Trigonal Co2NCl from first principles

This crystal was modelled from Co2NBr (P3m1; itself made from ZnO by substitution) by replacing Br by Cl.

Method
PBEsol: plane-wave DFT (GPAW), gave the structure
MACE-MPA-0: machine-learned potential, relaxed for itself
r2SCAN: meta-GGA DFT (VASP), at the PBEsol geometry

Computing times, on virtual CPUs of a shared server
Method | k-points | One run
PBEsol (GPAW) | 12×12×6 | 2 min on 8 CPUs
r2SCAN (VASP) | 12×12×6 | not given
MACE-MPA-0 | n/a | under 1 s on 1 CPU
One run is the wall time to compute the 4-atom cell from scratch, at fixed geometry with those k-points, plus any analysis of its bands, orbitals and charges, which differs between methods.

A machine-learned potential finds that this structure, once disturbed, distorts and gains at least 44 meV per atom. The density of states is a broadened average over interpolated bands, and can be 20% or more from the value at the Fermi level itself. The Fermi velocity is from interpolated bands, which at times puts it 10 to 20% too low. The spins were started parallel, and another order may lie lower.

Structure
{"space_group": "P3m1 (No. 156)", "abc_angstrom": [3.123, 3.123, 5.853], "angles": [90, 90, 120], "sites": [["N", "1a", 0, 0, 0.3904], ["Co", "1b", 0.3333, 0.6667, 0.4457], ["Co", "1a", 0, 0, 0.088], ["Cl", "1b", 0.3333, 0.6667, 0.8365]]}

Properties
Formation energy (eV/atom): PBEsol gives 0.016, MACE-MPA-0 gives −0.029
Spin moment per atom (μB): PBEsol gives 0.32, r2SCAN gives 0.81
Volume per atom (Å³): PBEsol gives 12.36, MACE-MPA-0 gives 14.24
Bulk modulus (GPa): MACE-MPA-0 gives 60
Density of states at E_F (states/eV per atom): PBEsol gives 0.96, r2SCAN gives 0.64
Mean Fermi velocity (10⁵ m/s): PBEsol gives 1.5, r2SCAN gives 2.5

It has no band gap in PBEsol, and the states at the Fermi level are mainly Co d.

Stability
At 0 K, MACE-MPA-0 finds it unstable, with imaginary vibration in a supercell of 16 atoms (down to 68i cm⁻¹).